Relaxed structures: Al3PAsSb

A uniaxial stress strained Al3PAsSb along [010]. Positive strain is tensile. Indices refer to the conventional cell of the ordered crystal (C222). On the tetragonal axes of the simpler crystal in which P and As aren't told apart, [010] is of the type <001>. The atoms and the rest of the lattice relaxed, so that the only stress is the imposed one.

Al3PAsSb (C222), relaxed in r2SCAN (VASP):
{"group": "C222", "cell": {"a": 5.774, "b": 17.317, "c": 5.775}, "sites": [["Al", "4k", 0.25, 0.25, 0.74], ["Al", "8l", 0.2446, 0.0945, 0.2537], ["As", "4g", 0, 0.3274, 0], ["P", "4h", 0, 0.1723, 0.5], ["Sb", "2a", 0, 0, 0], ["Sb", "2c", 0, 0.5, 0.5]]}

Al3PAsSb (C222), relaxed in PBEsol (VASP):
{"group": "C222", "cell": {"a": 5.772, "b": 17.29, "c": 5.773}, "sites": [["Al", "4k", 0.25, 0.25, 0.7395], ["Al", "8l", 0.2443, 0.0945, 0.2538], ["As", "4g", 0, 0.3273, 0], ["P", "4h", 0, 0.1723, 0.5], ["Sb", "2a", 0, 0, 0], ["Sb", "2c", 0, 0.5, 0.5]]}

Al3PAsSb (C222), -1% uniaxial strain along [010], relaxed in r2SCAN (VASP):
{"group": "C222", "cell": {"a": 5.793, "b": 17.144, "c": 5.794}, "sites": [["Al", "4k", 0.25, 0.25, 0.74], ["Al", "8l", 0.2446, 0.0946, 0.2537], ["As", "4g", 0, 0.3273, 0], ["P", "4h", 0, 0.1724, 0.5], ["Sb", "2a", 0, 0, 0], ["Sb", "2c", 0, 0.5, 0.5]]}

Al3PAsSb (C222), -1% uniaxial strain along [010], relaxed in PBEsol (VASP):
{"group": "C222", "cell": {"a": 5.791, "b": 17.117, "c": 5.792}, "sites": [["Al", "4k", 0.25, 0.25, 0.7395], ["Al", "8l", 0.2443, 0.0947, 0.2538], ["As", "4g", 0, 0.3272, 0], ["P", "4h", 0, 0.1724, 0.5], ["Sb", "2a", 0, 0, 0], ["Sb", "2c", 0, 0.5, 0.5]]}

Al3PAsSb (C222), -2% uniaxial strain along [010], relaxed in r2SCAN (VASP):
{"group": "C222", "cell": {"a": 5.812, "b": 16.97, "c": 5.813}, "sites": [["Al", "4k", 0.25, 0.25, 0.7401], ["Al", "8l", 0.2446, 0.0948, 0.2537], ["As", "4g", 0, 0.3271, 0], ["P", "4h", 0, 0.1725, 0.5], ["Sb", "2a", 0, 0, 0], ["Sb", "2c", 0, 0.5, 0.5]]}

Al3PAsSb (C222), -2% uniaxial strain along [010], relaxed in PBEsol (VASP):
{"group": "C222", "cell": {"a": 5.812, "b": 16.944, "c": 5.813}, "sites": [["Al", "4k", 0.25, 0.25, 0.7395], ["Al", "8l", 0.2444, 0.0949, 0.2538], ["As", "4g", 0, 0.327, 0], ["P", "4h", 0, 0.1725, 0.5], ["Sb", "2a", 0, 0, 0], ["Sb", "2c", 0, 0.5, 0.5]]}

Al3PAsSb (C222), -3% uniaxial strain along [010], relaxed in r2SCAN (VASP):
{"group": "C222", "cell": {"a": 5.832, "b": 16.797, "c": 5.833}, "sites": [["Al", "4k", 0.25, 0.25, 0.7401], ["Al", "8l", 0.2446, 0.0949, 0.2536], ["As", "4g", 0, 0.327, 0], ["P", "4h", 0, 0.1726, 0.5], ["Sb", "2a", 0, 0, 0], ["Sb", "2c", 0, 0.5, 0.5]]}

Al3PAsSb (C222), -3% uniaxial strain along [010], relaxed in PBEsol (VASP):
{"group": "C222", "cell": {"a": 5.832, "b": 16.771, "c": 5.833}, "sites": [["Al", "4k", 0.25, 0.25, 0.7395], ["Al", "8l", 0.2444, 0.095, 0.2537], ["As", "4g", 0, 0.3268, 0], ["P", "4h", 0, 0.1726, 0.5], ["Sb", "2a", 0, 0, 0], ["Sb", "2c", 0, 0.5, 0.5]]}

Al3PAsSb (C222), -3% uniaxial strain along [010], other dimensions held, relaxed in r2SCAN (VASP):
{"group": "C222", "cell": {"a": 5.774, "b": 16.797, "c": 5.775}, "sites": [["Al", "4k", 0.25, 0.25, 0.74], ["Al", "8l", 0.2446, 0.095, 0.2537], ["As", "4g", 0, 0.327, 0], ["P", "4h", 0, 0.1726, 0.5], ["Sb", "2a", 0, 0, 0], ["Sb", "2c", 0, 0.5, 0.5]]}

Al3PAsSb (C222), -3% uniaxial strain along [010], other dimensions held, relaxed in PBEsol (VASP):
{"group": "C222", "cell": {"a": 5.772, "b": 16.771, "c": 5.773}, "sites": [["Al", "4k", 0.25, 0.25, 0.7394], ["Al", "8l", 0.2444, 0.0951, 0.2538], ["As", "4g", 0, 0.3269, 0], ["P", "4h", 0, 0.1726, 0.5], ["Sb", "2a", 0, 0, 0], ["Sb", "2c", 0, 0.5, 0.5]]}
